Relaxed structures: Hf4TaSe10

One point defect at a time was put into Hf4TaSe10: H interstitial; Cu interstitial. The perfect cell has 30 atoms. Its lattice was held, and the atoms relaxed.

Hf4TaSe10 (C2/m), relaxed in r2SCAN+D3(BJ):
{"group": "C2/m", "cell": {"a": 22.891, "b": 3.69, "c": 8.913, "beta": 102.9}, "sites": [["Hf", "4i", 0.0982, 0, 0.8023], ["Hf", "4i", 0.1994, 0.5, 0.6015], ["Se", "4i", 0.0194, 0, 0.2131], ["Se", "4i", 0.0811, 0.5, 0.5826], ["Se", "4i", 0.1153, 0.5, 0.024], ["Se", "4i", 0.1828, 0, 0.3814], ["Se", "4i", 0.216, 0, 0.8215], ["Ta", "2b", 0, 0.5, 0]]}

Hf4TaSe10 (C2/m), relaxed in rVV10:
{"group": "C2/m", "cell": {"a": 23.088, "b": 3.735, "c": 8.968, "beta": 103.51}, "sites": [["Hf", "4i", 0.0982, 0, 0.802], ["Hf", "4i", 0.1994, 0.5, 0.6015], ["Se", "4i", 0.0204, 0, 0.2165], ["Se", "4i", 0.0802, 0.5, 0.5794], ["Se", "4i", 0.1162, 0.5, 0.0265], ["Se", "4i", 0.1818, 0, 0.3784], ["Se", "4i", 0.217, 0, 0.8244], ["Ta", "2b", 0, 0.5, 0]]}

Hf4TaSe10 (C2/m), relaxed in r2SCAN+rVV10:
{"group": "C2/m", "cell": {"a": 22.898, "b": 3.691, "c": 8.916, "beta": 102.89}, "sites": [["Hf", "4i", 0.0982, 0, 0.8022], ["Hf", "4i", 0.1994, 0.5, 0.6015], ["Se", "4i", 0.0194, 0, 0.2132], ["Se", "4i", 0.0811, 0.5, 0.5824], ["Se", "4i", 0.1153, 0.5, 0.0241], ["Se", "4i", 0.1827, 0, 0.3812], ["Se", "4i", 0.216, 0, 0.8216], ["Ta", "2b", 0, 0.5, 0]]}

A neutral H interstitial in Hf4TaSe10 (C2/m), 30-atom cell, relaxed in r2SCAN+D3(BJ):
31
Lattice="0 7.3795 0 1.9464 0 -8.6974 -11.4452 -1.8449 0.0567" pbc="T T T"
Ta -9.408 0.001 -8.462
Se -6.774 -0.002 -8.548
Se -6.945 3.689 -8.529
Se -3.389 0.002 -7.2
Se -3.4 3.688 -7.203
H -8.47 0.008 -7.025
Hf -0.741 0.016 -7.031
Hf -0.741 3.674 -7.036
Se -9.566 1.98 -6.751
Se -9.562 5.402 -6.755
Se -6.112 1.844 -5.435
Se -6.115 5.536 -5.432
Hf -3.452 1.848 -5.278
Hf -3.439 5.531 -5.298
Se -0.794 1.845 -5.109
Se -0.8 5.534 -5.111
Se -8.833 0 -3.662
Se -8.816 3.689 -3.638
Hf -6.141 -0.004 -3.53
Hf -6.159 3.692 -3.516
Se -3.496 -0.002 -3.375
Se -3.494 3.692 -3.38
Se -0.043 0.035 -1.834
Se -0.041 3.653 -1.834
Hf -8.841 1.827 -1.745
Hf -8.847 5.553 -1.743
Se -6.177 1.848 -1.616
Se -6.177 5.532 -1.616
Se -2.626 5.535 -0.261
Se -2.546 1.844 -0.225
Ta -0.034 5.532 -0.073

A neutral H interstitial in Hf4TaSe10 (C2/m), 30-atom cell, relaxed in rVV10:
31
Lattice="0 7.4704 0 2.0076 0 -8.74 -11.5435 -1.8676 0.1155" pbc="T T T"
Se -6.766 -0.002 -8.525
Se -6.947 3.734 -8.503
Ta -9.451 0.001 -8.449
Se -3.399 0.002 -7.229
Se -3.413 3.733 -7.233
Hf -0.713 0.018 -7.057
Hf -0.713 3.717 -7.065
H -8.487 0.014 -6.994
Se -9.603 2.009 -6.703
Se -9.597 5.467 -6.71
Se -6.149 1.867 -5.443
Se -6.154 5.603 -5.44
Hf -3.454 1.872 -5.274
Hf -3.435 5.598 -5.299
Se -0.758 1.868 -5.1
Se -0.763 5.602 -5.101
Se -8.905 0 -3.657
Se -8.884 3.733 -3.632
Hf -6.168 -0.005 -3.51
Hf -6.192 3.739 -3.489
Se -3.491 -0.003 -3.34
Se -3.486 3.738 -3.346
Se -0.055 0.034 -1.875
Se -0.052 3.696 -1.876
Hf -8.908 1.847 -1.708
Hf -8.919 5.623 -1.705
Se -6.205 1.87 -1.561
Se -6.206 5.6 -1.561
Se -2.672 5.603 -0.274
Se -2.592 1.867 -0.243
Ta -0.034 5.596 -0.088

A neutral H interstitial in Hf4TaSe10 (C2/m), 30-atom cell, relaxed in r2SCAN+rVV10:
31
Lattice="0 7.3818 0 1.9464 0 -8.7006 -11.449 -1.8455 0.0559" pbc="T T T"
Se -6.776 -0.002 -8.551
Ta -9.412 0 -8.465
Se -6.947 3.69 -8.532
Se -3.392 0.002 -7.204
Se -3.402 3.689 -7.207
H -8.472 0.007 -7.026
Hf -0.742 0.016 -7.034
Hf -0.742 3.675 -7.039
Se -9.569 1.981 -6.754
Se -9.565 5.403 -6.757
Se -6.116 1.844 -5.439
Se -6.119 5.537 -5.435
Hf -3.455 1.849 -5.281
Hf -3.441 5.533 -5.302
Se -0.795 1.846 -5.111
Se -0.8 5.536 -5.112
Se -8.837 0 -3.665
Se -8.82 3.69 -3.64
Hf -6.143 -0.004 -3.532
Hf -6.162 3.694 -3.518
Se -3.498 -0.002 -3.377
Se -3.495 3.693 -3.382
Se -0.044 0.035 -1.835
Se -0.041 3.654 -1.835
Hf -8.844 1.827 -1.745
Hf -8.85 5.555 -1.744
Se -6.178 1.848 -1.616
Se -6.179 5.533 -1.616
Se -2.627 5.536 -0.262
Se -2.547 1.845 -0.227
Ta -0.033 5.534 -0.073

A neutral Cu interstitial in Hf4TaSe10 (C2/m), 30-atom cell, relaxed in r2SCAN+D3(BJ):
31
Lattice="0 7.3795 0 1.9464 0 -8.6974 -11.4452 -1.8449 0.0567" pbc="T T T"
Ta 1.937 2.115 -8.659
Ta 1.937 5.143 -8.66
Se -6.931 -0.062 -8.407
Se -6.932 3.632 -8.408
Se -3.349 -0.068 -7.066
Se -3.356 3.64 -7.07
Hf -0.666 -0.052 -6.934
Hf -0.707 3.624 -6.908
Se -9.501 5.474 -6.892
Se -9.504 1.786 -6.549
Se -6.005 5.473 -5.381
Se -6.08 1.786 -5.313
Hf -3.403 1.781 -5.172
Hf -3.333 5.481 -5.137
Se -0.753 1.768 -5.007
Se -0.725 5.494 -5
Cu -8.315 5.477 -4.846
Se -8.837 0.007 -3.54
Se -8.832 3.564 -3.539
Hf -6.131 -0.068 -3.407
Hf -6.13 3.639 -3.402
Se -3.472 -0.051 -3.243
Se -3.469 3.624 -3.249
Se -0.002 3.628 -2.008
Se -0.054 -0.061 -1.698
Hf -8.792 1.784 -1.555
Hf -8.964 5.476 -1.64
Se -6.144 1.785 -1.492
Se -6.218 5.475 -1.524
Se -2.575 1.805 -0.136
Se -2.574 5.455 -0.132

A neutral Cu interstitial in Hf4TaSe10 (C2/m), 30-atom cell, relaxed in rVV10:
31
Lattice="0 7.4704 0 2.0076 0 -8.74 -11.5435 -1.8676 0.1155" pbc="T T T"
Ta 1.995 2.137 -8.714
Ta 1.993 5.209 -8.716
Se -6.936 -0.076 -8.362
Se -6.938 3.689 -8.364
Se -3.368 -0.072 -7.099
Se -3.368 3.689 -7.105
Hf -0.654 -0.049 -6.974
Hf -0.687 3.667 -6.946
Se -9.554 5.541 -6.876
Se -9.544 1.808 -6.513
Se -6.02 5.539 -5.394
Se -6.121 1.809 -5.317
Hf -3.408 1.803 -5.177
Hf -3.316 5.549 -5.125
Se -0.719 1.79 -5.011
Se -0.68 5.562 -5.002
Cu -8.352 5.545 -4.8
Se -8.913 0.031 -3.516
Se -8.907 3.585 -3.514
Hf -6.167 -0.073 -3.38
Hf -6.164 3.688 -3.374
Se -3.463 -0.047 -3.21
Se -3.46 3.665 -3.216
Se -0.006 3.671 -2.049
Se -0.06 -0.061 -1.745
Hf -9.033 5.543 -1.608
Hf -8.844 1.806 -1.473
Se -6.243 5.543 -1.466
Se -6.162 1.806 -1.429
Se -2.618 1.828 -0.167
Se -2.617 5.523 -0.162

A neutral Cu interstitial in Hf4TaSe10 (C2/m), 30-atom cell, relaxed in r2SCAN+rVV10:
31
Lattice="0 7.3818 0 1.9464 0 -8.7006 -11.449 -1.8455 0.0559" pbc="T T T"
Ta 1.939 2.117 -8.663
Ta 1.938 5.143 -8.664
Se -6.933 -0.062 -8.409
Se -6.934 3.633 -8.411
Se -3.351 -0.068 -7.07
Se -3.358 3.642 -7.074
Hf -0.667 -0.052 -6.937
Hf -0.709 3.625 -6.909
Se -9.504 5.476 -6.897
Se -9.507 1.787 -6.552
Se -6.007 5.475 -5.385
Se -6.084 1.787 -5.317
Hf -3.406 1.781 -5.174
Hf -3.336 5.483 -5.136
Se -0.754 1.769 -5.008
Se -0.726 5.495 -5.001
Cu -8.317 5.478 -4.849
Se -8.841 0.008 -3.543
Se -8.837 3.564 -3.542
Hf -6.136 -0.069 -3.409
Hf -6.134 3.64 -3.404
Se -3.473 -0.051 -3.243
Se -3.47 3.625 -3.249
Se -0.002 3.629 -2.011
Se -0.055 -0.06 -1.7
Hf -8.794 1.785 -1.556
Hf -8.966 5.477 -1.642
Se -6.144 1.785 -1.492
Se -6.219 5.477 -1.525
Se -2.575 1.806 -0.137
Se -2.574 5.457 -0.133
